Computed properties of Mg8PbGe3 (Pm-3m)

Mg8PbGe3 was derived from Mg2Pb (Fm-3m) by replacing 75% of the Pb by Ge in an ordered pattern.

How was it computed?
The geometry is from PBEsol (VASP, 500 eV cutoff) under symmetry constraints. Values from the machine-learned potential PET-OMAD-S follow a separate relaxation.

Computing times, on virtual CPUs of a shared Intel Xeon server
Method | k-points | One run
PBEsol (VASP) | 5×5×5 | 85 s on 1 CPU
PET-OMAD-S | n/a | under 1 s on 1 CPU
One run is the wall time to compute the 12-atom cell from scratch, at fixed geometry with those k-points, plus any analysis of its bands, orbitals and charges, which differs between methods.

The thermal expansion is from quasi-harmonic theory to first order, for the perfect crystal. Against 85 measured crystals, PBEsol's mean coefficient was typically 8% off in insulators and 12% in metals, mostly too low, and one time in ten a quarter off or more. The phonons were computed in supercells, with k-meshes of their own. The learned potential's expansion is only a rough guide: typically 10% off PBEsol's, and at times a third or more. The heat capacity is that of harmonic phonons and any free electrons at the static lattice, with the work of expansion. Against 97 measured crystals, PBEsol's heat capacity was typically 1.5% off, and one time in ten 5% or more.

What does the calculation predict?
Method | Formation energy (eV/atom) | Volume per atom (Å³) | Mean linear thermal expansion coefficient at 300 K (10⁻⁶/K) | Heat capacity at constant pressure at 300 K (J/(K·mol of atoms))
PBEsol | −0.222 | 22.65 | 16.2 | 23.8
PET-OMAD-S | n/a | 22.65 | 18.1 | 23.9

It has no band gap in PBEsol.

What is known of its stability?
At 0 K, PBEsol finds no imaginary vibration at the zone centre. Its PBEsol energy of mixing from Mg2Pb and Mg2Ge in the Fm-3m structure is +17 meV/atom.

Where are the atoms?
Cubic, Pm-3m (No. 221), with a = 6.478 Å
Mg 8g (0.244, 0.244, 0.244)
Ge 3d (0, 0, 1/2)
Pb 1b (1/2, 1/2, 1/2)